Ca2RhO4 (I4/mmm)

Ca2RhO4 was derived from Sr2IrO4 (I4/mmm) by replacing Sr by Ca, then replacing Ir by Rh.

Structure relaxed by r2SCAN in the program VASP. Also run on that structure: the hybrid HSE06 (VASP). Relaxed separately: PBEsol (VASP) and the machine-learned potential MACE-MPA-0.

Computing times, on virtual CPUs of a shared Intel Xeon server
Method | k-points | One run
r2SCAN (VASP) | 9×9×9 | not given
PBEsol (VASP) | 9×9×9 | not given
r2SCAN+SOC (VASP) | 9×9×9 | not given
HLE17 (VASP) | 9×9×9 | not given
LAK (VASP) | 9×9×9 | not given
HSE06 (VASP) | 8×8×8 | not given
MACE-MPA-0 | n/a | under 1 s on 1 CPU
PBEsol+DMFT (w2dynamics) | 12×12×12 | 7.4 min on 8 CPUs
One run is the wall time to compute the 7-atom cell from scratch, at fixed geometry with those k-points, plus any analysis of its bands, orbitals and charges, which differs between methods. HSE06 (VASP) takes its exact exchange from every second k-point along each axis. DMFT's k-points and times are for primitive cells, which can have fewer atoms, and one run covers its bands and all the iterations of its loop.

A machine-learned potential finds that this structure, once disturbed, distorts and gains at least 91 meV per atom. Optical values are for the mean permittivity over polarisations, from direct transitions, broadened by 0.1 eV or more, and lack excitons, local fields and phonons. They have a k-mesh of their own (14×14×14), which can leave them a few per cent off. Free electrons have Gaussian fillings of 0.2 eV here, and an assumed damping of 0.1 eV. In tests on transparent crystals, the index at 589 nm was typically 11% too high in PBEsol and 6% too high in r2SCAN. In tests on known metals, the reflectance of orange or red light was typically 5 points off, but up to 30 in coloured ones such as copper and gold. Where d or f shells are partly filled, semilocal DFT can put their empty levels several eV too low, or make an insulator a metal, and the spectrum is then far off. In tests on known crystals, the index and extinction at 193 nm were typically 0.1 off, and at times 0.6. HSE06 tends to make a metal's bands too wide and its moments too large, so a GGA is often nearer to measurement. The density of states is a broadened average over interpolated bands, and can be 20% or more from the value at the Fermi level itself. The spins were started parallel, and another order may lie lower.

The crystal is tetragonal, I4/mmm (No. 139), with a = 3.822 Å, c = 12.031 Å. Its sites are O 4c (0, 1/2, 0), 4e (0, 0, 0.1683); Ca 4e (0, 0, 0.3531); Rh 2a (0, 0, 0).

At 0 K, MACE-MPA-0 finds it unstable, with imaginary vibration at the zone centre (down to 86i cm⁻¹).

Property | r2SCAN | HSE06 | PBEsol | MACE-MPA-0
Formation energy (eV/atom) | −2.215 | n/a | −2.071 | −2.081
Spin moment per atom (μB) | 0.15 | 0.14 | 0.14 | n/a
Volume per atom (Å³) | 12.55 | n/a | 12.34 | 12.94
Reflectance at 589 nm (%) | 14.7 | n/a | 17.4 | n/a
Refractive index at 589 nm | 2.17 | n/a | 2.28 | n/a
Extinction coefficient at 193 nm | 1.50 | n/a | 1.34 | n/a
Density of states at E_F (states/eV per atom) | 0.29 | 0.10 | 0.44 | n/a

It has no band gap in r2SCAN, and the states at the Fermi level are mainly Rh d and O p. It has none in HSE06 either. HLE17 in the program VASP disagrees on the extinction coefficient at 193 nm, giving 0.96. Dynamical mean-field theory (PBEsol+DMFT in w2dynamics; U = 4.5 eV and J = 0.67 eV on Rh d; a static U of 8 eV on O p) describes the paramagnet at 600 K. Such results depend on U and J, and some true Mott insulators stay metals. The paramagnet is a Fermi liquid. It has a mass enhancement of 1.4 and no large unscreened d moment.